Ti2TaNbV2N6 (C2)

This crystal was built from TiNbVN3 (Imm2; itself made from NbN by substitution) by replacing 50% of the Nb by Ta in an ordered pattern.

Method
The geometry is from r2SCAN (VASP, 520 eV cutoff) under symmetry constraints. Values from PBEsol (VASP) and the machine-learned potential PET-OMAD-S follow a separate relaxation.

Computing times, on virtual CPUs of a shared Intel Xeon server
Method | k-points | One run
r2SCAN (VASP) | 7×6×7 | not given
r2SCAN (GPAW) | 7×6×7 | 13 min on 8 CPUs
PBEsol (VASP) | 7×6×7 | not given
rSCAN (VASP) | 7×6×7 | not given
PET-OMAD-S | n/a | under 1 s on 1 CPU
One run is the wall time to compute the 12-atom cell from scratch, at fixed geometry with those k-points, plus any analysis of its bands, orbitals and charges, which differs between methods.

The density of states is a broadened average over interpolated bands, and can be 20% or more from the value at the Fermi level itself. The k-mesh alone can make changes of about 3% in the density of states, so its trend here is hardly resolved.

Properties
Formation energy (eV/atom): r2SCAN gives −1.431, PBEsol gives −1.443, PET-OMAD-S gives −1.437
Volume per atom (Å³): r2SCAN gives 9.70, PBEsol gives 9.48, PET-OMAD-S gives 9.46
Density of states within 0.4 eV of E_F (states/eV per atom): r2SCAN gives 0.53, PBEsol gives 0.56

It has no band gap in r2SCAN.

Stability
At 0 K, PET-OMAD-S finds it unstable, with imaginary vibration at the zone centre (down to 186i cm⁻¹).

Structure
The crystal is monoclinic, C2 (No. 5), with a = 5.232 Å, b = 9.051 Å, c = 5.211 Å, β = 109.4°. Its sites are N 4c (0.261, 0.252, 0.258), 4c (0.246, 0.575, 0.243), 4c (0.244, 0.921, 0.243); Ti 2a (0, 0.415, 0), 2b (0, 0.925, 1/2); V 2a (0, 0.100, 0), 2b (0, 0.576, 1/2); Ta 2a (0, 0.745, 0); Nb 2b (0, 0.244, 1/2).